Relaxed structures: K2Li2SeTe

In K2Li2SeTe, every K atom was replaced by Na, Rb or Tl. Each began in the structure of K2Li2SeTe, and the atoms and the lattice relaxed within its symmetry.

K2Li2SeTe (P4mm), relaxed in HSE06 (VASP):
{"group": "P4mm", "cell": {"a": 4.661, "c": 7.508}, "sites": [["K", "1a", 0, 0, 0.9984], ["K", "1b", 0.5, 0.5, 0.3222], ["Li", "2c", 0, 0.5, 0.6827], ["Se", "1b", 0.5, 0.5, 0.8626], ["Te", "1a", 0, 0, 0.4734]]}

K2Li2SeTe (P4mm), relaxed in vdW-DF3-opt1 (Quantum ESPRESSO):
{"group": "P4mm", "cell": {"a": 4.597, "c": 7.403}, "sites": [["K", "1a", 0, 0, 0.0004], ["K", "1b", 0.5, 0.5, 0.319], ["Li", "2c", 0, 0.5, 0.6829], ["Se", "1b", 0.5, 0.5, 0.8666], ["Te", "1a", 0, 0, 0.4701]]}

Na2Li2SeTe (P4mm), relaxed in HSE06 (VASP):
{"group": "P4mm", "cell": {"a": 4.36, "c": 7.064}, "sites": [["Li", "2c", 0, 0.5, 0.6844], ["Na", "1a", 0, 0, 0.0078], ["Na", "1b", 0.5, 0.5, 0.3105], ["Se", "1b", 0.5, 0.5, 0.8893], ["Te", "1a", 0, 0, 0.4456]]}

Na2Li2SeTe (P4mm), relaxed in PBEsol (VASP):
{"group": "P4mm", "cell": {"a": 4.335, "c": 7.055}, "sites": [["Li", "2c", 0, 0.5, 0.6842], ["Na", "1a", 0, 0, 0.0081], ["Na", "1b", 0.5, 0.5, 0.3105], ["Se", "1b", 0.5, 0.5, 0.8902], ["Te", "1a", 0, 0, 0.4448]]}

Na2Li2SeTe (P4mm), relaxed in r2SCAN (VASP):
{"group": "P4mm", "cell": {"a": 4.356, "c": 7.075}, "sites": [["Li", "2c", 0, 0.5, 0.6852], ["Na", "1a", 0, 0, 0.0075], ["Na", "1b", 0.5, 0.5, 0.3076], ["Se", "1b", 0.5, 0.5, 0.8915], ["Te", "1a", 0, 0, 0.445]]}

Na2Li2SeTe (P4mm), relaxed in vdW-DF3-opt1 (Quantum ESPRESSO):
{"group": "P4mm", "cell": {"a": 4.333, "c": 7.048}, "sites": [["Li", "2c", 0, 0.5, 0.6842], ["Na", "1a", 0, 0, 0.0084], ["Na", "1b", 0.5, 0.5, 0.3099], ["Se", "1b", 0.5, 0.5, 0.8911], ["Te", "1a", 0, 0, 0.4442]]}

Rb2Li2SeTe (P4mm), relaxed in HSE06 (VASP):
{"group": "P4mm", "cell": {"a": 4.774, "c": 7.772}, "sites": [["Li", "2c", 0, 0.5, 0.6818], ["Rb", "1a", 0, 0, 0.9983], ["Rb", "1b", 0.5, 0.5, 0.3234], ["Se", "1b", 0.5, 0.5, 0.8516], ["Te", "1a", 0, 0, 0.485]]}

Rb2Li2SeTe (P4mm), relaxed in vdW-DF3-opt1 (Quantum ESPRESSO):
{"group": "P4mm", "cell": {"a": 4.714, "c": 7.661}, "sites": [["Li", "2c", 0, 0.5, 0.6821], ["Rb", "1a", 0, 0, 0.002], ["Rb", "1b", 0.5, 0.5, 0.3182], ["Se", "1b", 0.5, 0.5, 0.8554], ["Te", "1a", 0, 0, 0.4823]]}

Tl2Li2SeTe (P4mm), relaxed in PBEsol (VASP):
{"group": "P4mm", "cell": {"a": 4.573, "c": 7.213}, "sites": [["Li", "2c", 0, 0.5, 0.6867], ["Se", "1b", 0.5, 0.5, 0.8676], ["Te", "1a", 0, 0, 0.4619], ["Tl", "1a", 0, 0, 0.0015], ["Tl", "1b", 0.5, 0.5, 0.3176]]}

Tl2Li2SeTe (P4mm), relaxed in r2SCAN (VASP):
{"group": "P4mm", "cell": {"a": 4.521, "c": 7.755}, "sites": [["Li", "2c", 0, 0.5, 0.6856], ["Se", "1b", 0.5, 0.5, 0.8601], ["Te", "1a", 0, 0, 0.4709], ["Tl", "1a", 0, 0, 0.0105], ["Tl", "1b", 0.5, 0.5, 0.3093]]}

Tl2Li2SeTe (P4mm), relaxed in vdW-DF3-opt1 (Quantum ESPRESSO):
{"group": "P4mm", "cell": {"a": 4.559, "c": 7.338}, "sites": [["Li", "2c", 0, 0.5, 0.6868], ["Se", "1b", 0.5, 0.5, 0.8651], ["Te", "1a", 0, 0, 0.4651], ["Tl", "1a", 0, 0, 0.0053], ["Tl", "1b", 0.5, 0.5, 0.3128]]}

Tl2Li2SeTe (P4mm), held on the lattice of K2Li2SeTe, relaxed in HSE06 (VASP):
{"group": "P4mm", "cell": {"a": 4.661, "c": 7.508}, "sites": [["Li", "2c", 0, 0.5, 0.6855], ["Se", "1b", 0.5, 0.5, 0.8583], ["Te", "1a", 0, 0, 0.4698], ["Tl", "1a", 0, 0, 0.0016], ["Tl", "1b", 0.5, 0.5, 0.3212]]}

Tl2Li2SeTe (P4mm), held on the lattice of K2Li2SeTe, relaxed in PBEsol (VASP):
{"group": "P4mm", "cell": {"a": 4.616, "c": 7.449}, "sites": [["Li", "2c", 0, 0.5, 0.6863], ["Se", "1b", 0.5, 0.5, 0.8662], ["Te", "1a", 0, 0, 0.4635], ["Tl", "1a", 0, 0, 0.0028], ["Tl", "1b", 0.5, 0.5, 0.3169]]}

Tl2Li2SeTe (P4mm), held on the lattice of K2Li2SeTe, relaxed in r2SCAN (VASP):
{"group": "P4mm", "cell": {"a": 4.659, "c": 7.509}, "sites": [["Li", "2c", 0, 0.5, 0.6859], ["Se", "1b", 0.5, 0.5, 0.8603], ["Te", "1a", 0, 0, 0.469], ["Tl", "1a", 0, 0, 0.0065], ["Tl", "1b", 0.5, 0.5, 0.3145]]}

Tl2Li2SeTe (P4mm), held on the lattice of K2Li2SeTe, relaxed in vdW-DF3-opt1 (Quantum ESPRESSO):
{"group": "P4mm", "cell": {"a": 4.598, "c": 7.403}, "sites": [["Li", "2c", 0, 0.5, 0.6865], ["Se", "1b", 0.5, 0.5, 0.8647], ["Te", "1a", 0, 0, 0.4655], ["Tl", "1a", 0, 0, 0.0047], ["Tl", "1b", 0.5, 0.5, 0.3143]]}
